Relaxed structures: SrHfO3

In SrHfO3, one Sr atom in 8 was replaced by V, Mo or Cd. All runs used one cell of 40 atoms, in which the atoms and the lattice relaxed.

SrHfO3 (I4/mcm), relaxed in SG4 (VASP):
{"group": "I4/mcm", "cell": {"a": 5.712, "c": 8.251}, "sites": [["Hf", "4c", 0, 0, 0], ["O", "4a", 0, 0, 0.25], ["O", "8h", 0.196, 0.304, 0.5], ["Sr", "4b", 0, 0.5, 0.25]]}

SrHfO3 (I4/mcm), relaxed in r2SCAN+D3(BJ) (our DFT code):
{"group": "I4/mcm", "cell": {"a": 5.725, "c": 8.279}, "sites": [["Hf", "4c", 0, 0, 0], ["O", "4a", 0, 0, 0.25], ["O", "8h", 0.1949, 0.3051, 0.5], ["Sr", "4b", 0, 0.5, 0.25]]}

V substituting for Sr in SrHfO3 (I4/mcm), 1 in 8, spin-polarized, relaxed in r2SCAN (our DFT code) (doubtful: the cell's symmetry or starting geometry may have kept it from a lower structure):
{"group": "I-4m2", "cell": {"a": 8.086, "c": 16.413}, "sites": [["Hf", "16j", 0.2484, 0.2489, 0.3731], ["O", "8g", 0.234, 0.234, 0.5], ["O", "8h", 0.2249, 0.2751, 0.25], ["O", "8i", 0, 0.1859, 0.3748], ["O", "8i", 0, 0.1976, 0.8792], ["O", "8i", 0, 0.3013, 0.1168], ["O", "8i", 0, 0.321, 0.6481], ["Sr", "2a", 0, 0, 0], ["Sr", "2b", 0, 0, 0.5], ["Sr", "2c", 0, 0.5, 0.25], ["Sr", "4e", 0, 0, 0.2497], ["Sr", "4f", 0, 0.5, 0.5036], ["V", "2d", 0, 0.5, 0.75]]}

V substituting for Sr in SrHfO3 (I4/mcm), 1 in 8, spin-polarized, relaxed in PBEsol (our DFT code) (doubtful: the cell's symmetry or starting geometry may have kept it from a lower structure):
{"group": "I-4m2", "cell": {"a": 8.044, "c": 16.352}, "sites": [["Hf", "16j", 0.2485, 0.2485, 0.373], ["O", "8g", 0.2325, 0.2325, 0.5], ["O", "8h", 0.2226, 0.2774, 0.25], ["O", "8i", 0, 0.1826, 0.3747], ["O", "8i", 0, 0.1958, 0.8801], ["O", "8i", 0, 0.303, 0.1162], ["O", "8i", 0, 0.3244, 0.6505], ["Sr", "2a", 0, 0, 0], ["Sr", "2b", 0, 0, 0.5], ["Sr", "2c", 0, 0.5, 0.25], ["Sr", "4e", 0, 0, 0.2496], ["Sr", "4f", 0, 0.5, 0.5031], ["V", "2d", 0, 0.5, 0.75]]}

V substituting for Sr in SrHfO3 (I4/mcm), 1 in 8, spin-polarized, relaxed in r2SCAN+D3(BJ) (our DFT code) (doubtful: the cell's symmetry or starting geometry may have kept it from a lower structure):
{"group": "I-4m2", "cell": {"a": 8.061, "c": 16.38}, "sites": [["Hf", "16j", 0.2483, 0.2488, 0.3731], ["O", "8g", 0.2339, 0.2339, 0.5], ["O", "8h", 0.2248, 0.2752, 0.25], ["O", "8i", 0, 0.185, 0.3748], ["O", "8i", 0, 0.1971, 0.8793], ["O", "8i", 0, 0.302, 0.1167], ["O", "8i", 0, 0.3216, 0.6483], ["Sr", "2a", 0, 0, 0], ["Sr", "2b", 0, 0, 0.5], ["Sr", "2c", 0, 0.5, 0.25], ["Sr", "4e", 0, 0, 0.2495], ["Sr", "4f", 0, 0.5, 0.5038], ["V", "2d", 0, 0.5, 0.75]]}

V substituting for Sr in SrHfO3 (I4/mcm), 1 in 8, spin-polarized, relaxed in HSE06 (our DFT code) (doubtful: the cell's symmetry or starting geometry may have kept it from a lower structure):
{"group": "I-4m2", "cell": {"a": 8.092, "c": 16.404}, "sites": [["Hf", "16j", 0.2483, 0.249, 0.3732], ["O", "8g", 0.2341, 0.2341, 0.5], ["O", "8h", 0.2251, 0.2749, 0.25], ["O", "8i", 0, 0.1863, 0.3748], ["O", "8i", 0, 0.1976, 0.8789], ["O", "8i", 0, 0.3014, 0.1165], ["O", "8i", 0, 0.3199, 0.6476], ["Sr", "2a", 0, 0, 0], ["Sr", "2b", 0, 0, 0.5], ["Sr", "2c", 0, 0.5, 0.25], ["Sr", "4e", 0, 0, 0.2502], ["Sr", "4f", 0, 0.5, 0.5032], ["V", "2d", 0, 0.5, 0.75]]}

Mo substituting for Sr in SrHfO3 (I4/mcm), 1 in 8, spin-polarized, relaxed in r2SCAN (our DFT code) (doubtful: the cell's symmetry or starting geometry may have kept it from a lower structure):
{"group": "I-4m2", "cell": {"a": 8.101, "c": 16.466}, "sites": [["Hf", "16j", 0.2484, 0.2503, 0.3736], ["Mo", "2d", 0, 0.5, 0.75], ["O", "8g", 0.2366, 0.2366, 0.5], ["O", "8h", 0.2272, 0.2728, 0.25], ["O", "8i", 0, 0.1881, 0.375], ["O", "8i", 0, 0.196, 0.8787], ["O", "8i", 0, 0.3026, 0.1174], ["O", "8i", 0, 0.317, 0.6418], ["Sr", "2a", 0, 0, 0], ["Sr", "2b", 0, 0, 0.5], ["Sr", "2c", 0, 0.5, 0.25], ["Sr", "4e", 0, 0, 0.2503], ["Sr", "4f", 0, 0.5, 0.5034]]}

Mo substituting for Sr in SrHfO3 (I4/mcm), 1 in 8, spin-polarized, relaxed in PBEsol (our DFT code) (doubtful: the cell's symmetry or starting geometry may have kept it from a lower structure):
{"group": "I-4m2", "cell": {"a": 8.06, "c": 16.4}, "sites": [["Hf", "16j", 0.2485, 0.25, 0.3735], ["Mo", "2d", 0, 0.5, 0.75], ["O", "8g", 0.2347, 0.2347, 0.5], ["O", "8h", 0.2246, 0.2754, 0.25], ["O", "8i", 0, 0.1847, 0.3748], ["O", "8i", 0, 0.1939, 0.8797], ["O", "8i", 0, 0.3046, 0.1166], ["O", "8i", 0, 0.3211, 0.6442], ["Sr", "2a", 0, 0, 0], ["Sr", "2b", 0, 0, 0.5], ["Sr", "2c", 0, 0.5, 0.25], ["Sr", "4e", 0, 0, 0.2502], ["Sr", "4f", 0, 0.5, 0.5032]]}

Mo substituting for Sr in SrHfO3 (I4/mcm), 1 in 8, spin-polarized, relaxed in r2SCAN+D3(BJ) (our DFT code) (doubtful: the cell's symmetry or starting geometry may have kept it from a lower structure):
{"group": "I-4m2", "cell": {"a": 8.076, "c": 16.434}, "sites": [["Hf", "16j", 0.2484, 0.2502, 0.3736], ["Mo", "2d", 0, 0.5, 0.75], ["O", "8g", 0.2364, 0.2364, 0.5], ["O", "8h", 0.227, 0.273, 0.25], ["O", "8i", 0, 0.1872, 0.375], ["O", "8i", 0, 0.1953, 0.8788], ["O", "8i", 0, 0.3034, 0.1173], ["O", "8i", 0, 0.3177, 0.6418], ["Sr", "2a", 0, 0, 0], ["Sr", "2b", 0, 0, 0.5], ["Sr", "2c", 0, 0.5, 0.25], ["Sr", "4e", 0, 0, 0.2502], ["Sr", "4f", 0, 0.5, 0.5036]]}

Cd substituting for Sr in SrHfO3 (I4/mcm), 1 in 8, relaxed in r2SCAN (our DFT code) (doubtful: the cell's symmetry or starting geometry may have kept it from a lower structure):
{"group": "I-4m2", "cell": {"a": 8.107, "c": 16.472}, "sites": [["Cd", "2d", 0, 0.5, 0.75], ["Hf", "16j", 0.2485, 0.2503, 0.3738], ["O", "8g", 0.238, 0.238, 0.5], ["O", "8h", 0.2303, 0.2697, 0.25], ["O", "8i", 0, 0.1897, 0.3753], ["O", "8i", 0, 0.1965, 0.8779], ["O", "8i", 0, 0.3031, 0.1183], ["O", "8i", 0, 0.3124, 0.6406], ["Sr", "2a", 0, 0, 0], ["Sr", "2b", 0, 0, 0.5], ["Sr", "2c", 0, 0.5, 0.25], ["Sr", "4e", 0, 0, 0.251], ["Sr", "4f", 0, 0.5, 0.5033]]}

Cd substituting for Sr in SrHfO3 (I4/mcm), 1 in 8, relaxed in PBEsol (our DFT code) (doubtful: the cell's symmetry or starting geometry may have kept it from a lower structure):
{"group": "I-4m2", "cell": {"a": 8.071, "c": 16.416}, "sites": [["Cd", "2d", 0, 0.5, 0.75], ["Hf", "16j", 0.2483, 0.2504, 0.3738], ["O", "8g", 0.2372, 0.2372, 0.5], ["O", "8h", 0.2283, 0.2717, 0.25], ["O", "8i", 0, 0.1868, 0.3754], ["O", "8i", 0, 0.1943, 0.8781], ["O", "8i", 0, 0.3057, 0.1177], ["O", "8i", 0, 0.3141, 0.6413], ["Sr", "2a", 0, 0, 0], ["Sr", "2b", 0, 0, 0.5], ["Sr", "2c", 0, 0.5, 0.25], ["Sr", "4e", 0, 0, 0.2512], ["Sr", "4f", 0, 0.5, 0.5033]]}

Cd substituting for Sr in SrHfO3 (I4/mcm), 1 in 8, relaxed in SG4 (VASP) (doubtful: the cell's symmetry or starting geometry may have kept it from a lower structure):
{"group": "I-4m2", "cell": {"a": 8.064, "c": 16.392}, "sites": [["Cd", "2d", 0, 0.5, 0.75], ["Hf", "16j", 0.2487, 0.2504, 0.3738], ["O", "8g", 0.2385, 0.2385, 0.5], ["O", "8h", 0.2304, 0.2696, 0.25], ["O", "8i", 0, 0.1902, 0.3756], ["O", "8i", 0, 0.1964, 0.8779], ["O", "8i", 0, 0.303, 0.1185], ["O", "8i", 0, 0.3117, 0.64], ["Sr", "2a", 0, 0, 0], ["Sr", "2b", 0, 0, 0.5], ["Sr", "2c", 0, 0.5, 0.25], ["Sr", "4e", 0, 0, 0.2511], ["Sr", "4f", 0, 0.5, 0.5029]]}

Cd substituting for Sr in SrHfO3 (I4/mcm), 1 in 8, relaxed in r2SCAN+D3(BJ) (our DFT code) (doubtful: the cell's symmetry or starting geometry may have kept it from a lower structure):
{"group": "I-4m2", "cell": {"a": 8.082, "c": 16.44}, "sites": [["Cd", "2d", 0, 0.5, 0.75], ["Hf", "16j", 0.2484, 0.2502, 0.3738], ["O", "8g", 0.2379, 0.2379, 0.5], ["O", "8h", 0.2302, 0.2698, 0.25], ["O", "8i", 0, 0.1888, 0.3753], ["O", "8i", 0, 0.1958, 0.8779], ["O", "8i", 0, 0.3039, 0.1183], ["O", "8i", 0, 0.3131, 0.6407], ["Sr", "2a", 0, 0, 0], ["Sr", "2b", 0, 0, 0.5], ["Sr", "2c", 0, 0.5, 0.25], ["Sr", "4e", 0, 0, 0.2508], ["Sr", "4f", 0, 0.5, 0.5034]]}

Cd substituting for Sr in SrHfO3 (I4/mcm), 1 in 8, relaxed in HSE06 (our DFT code) (doubtful: the cell's symmetry or starting geometry may have kept it from a lower structure):
{"group": "I-4m2", "cell": {"a": 8.112, "c": 16.457}, "sites": [["Cd", "2d", 0, 0.5, 0.75], ["Hf", "16j", 0.2484, 0.2504, 0.3738], ["O", "8g", 0.2377, 0.2377, 0.5], ["O", "8h", 0.2296, 0.2704, 0.25], ["O", "8i", 0, 0.1897, 0.3753], ["O", "8i", 0, 0.1967, 0.8778], ["O", "8i", 0, 0.303, 0.1179], ["O", "8i", 0, 0.3121, 0.641], ["Sr", "2a", 0, 0, 0], ["Sr", "2b", 0, 0, 0.5], ["Sr", "2c", 0, 0.5, 0.25], ["Sr", "4e", 0, 0, 0.2514], ["Sr", "4f", 0, 0.5, 0.503]]}
